Relaxed structures: AlBrI2

In AlBrI2 at 4 GPa, every Al atom was replaced by Ga or In. Each began in the structure of AlBrI2, and the atoms and the lattice relaxed at 4 GPa within its symmetry.

AlBrI2 (P-1), at 4 GPa, relaxed in rev-vdW-DF2 (VASP):
{"group": "P-1", "cell": {"a": 6.657, "b": 6.705, "c": 7.282, "alpha": 115.62, "beta": 91.38, "gamma": 118.87}, "sites": [["Al", "2i", 0.2639, 0.312, 0.6673], ["Br", "2i", 0.3825, 0.6359, 0.2253], ["I", "2i", 0.096, 0.9929, 0.2473], ["I", "2i", 0.2655, 0.709, 0.7464]]}

GaBrI2 (P-1), at 4 GPa, relaxed in HSE06+D3 (VASP):
{"group": "P-1", "cell": {"a": 6.625, "b": 6.783, "c": 7.385, "alpha": 115.83, "beta": 91.53, "gamma": 118.56}, "sites": [["Br", "2i", 0.3824, 0.6408, 0.2299], ["Ga", "2i", 0.2638, 0.3103, 0.6583], ["I", "2i", 0.0849, 0.986, 0.2459], ["I", "2i", 0.2709, 0.7075, 0.7481]]}

GaBrI2 (P-1), at 4 GPa, relaxed in rev-vdW-DF2 (VASP):
{"group": "P-1", "cell": {"a": 6.636, "b": 6.639, "c": 7.246, "alpha": 92.32, "beta": 113.92, "gamma": 118.8}, "sites": [["Br", "2i", 0.376, 0.6254, 0.7804], ["Ga", "2i", 0.3178, 0.2636, 0.6595], ["I", "2i", 0.0139, 0.9044, 0.7555], ["I", "2i", 0.277, 0.7304, 0.2557]]}

GaBrI2 (P-1), at 4 GPa, relaxed in r2SCAN+D3(BJ) (VASP):
{"group": "P-1", "cell": {"a": 6.65, "b": 6.706, "c": 7.316, "alpha": 114.83, "beta": 91.84, "gamma": 118.84}, "sites": [["Br", "2i", 0.3822, 0.6335, 0.2257], ["Ga", "2i", 0.2628, 0.3128, 0.6581], ["I", "2i", 0.0901, 0.9869, 0.2463], ["I", "2i", 0.269, 0.7123, 0.7466]]}

InBrI2 (P-1), at 4 GPa, relaxed in HSE06+D3 (VASP):
{"group": "P-1", "cell": {"a": 6.664, "b": 6.996, "c": 7.103, "alpha": 95.23, "beta": 116.8, "gamma": 112.47}, "sites": [["Br", "2i", 0.4171, 0.8083, 0.6372], ["I", "2i", 0.007, 0.2704, 0.1415], ["I", "2i", 0.2388, 0.2738, 0.7294], ["In", "2i", 0.3573, 0.7324, 0.2499]]}

InBrI2 (P-1), at 4 GPa, relaxed in rev-vdW-DF2 (VASP):
{"group": "P-1", "cell": {"a": 6.584, "b": 6.868, "c": 7.072, "alpha": 95.64, "beta": 116.48, "gamma": 111.27}, "sites": [["Br", "2i", 0.4312, 0.8102, 0.6484], ["I", "2i", 0.005, 0.2688, 0.1517], ["I", "2i", 0.225, 0.2752, 0.7327], ["In", "2i", 0.3586, 0.7271, 0.2478]]}

InBrI2 (P-1), at 4 GPa, relaxed in r2SCAN+D3(BJ) (VASP):
{"group": "P-1", "cell": {"a": 6.569, "b": 6.934, "c": 7.16, "alpha": 95.94, "beta": 116.17, "gamma": 112.03}, "sites": [["Br", "2i", 0.4308, 0.8105, 0.6416], ["I", "2i", 0.0023, 0.2728, 0.1469], ["I", "2i", 0.2308, 0.2751, 0.7306], ["In", "2i", 0.3575, 0.7323, 0.2487]]}
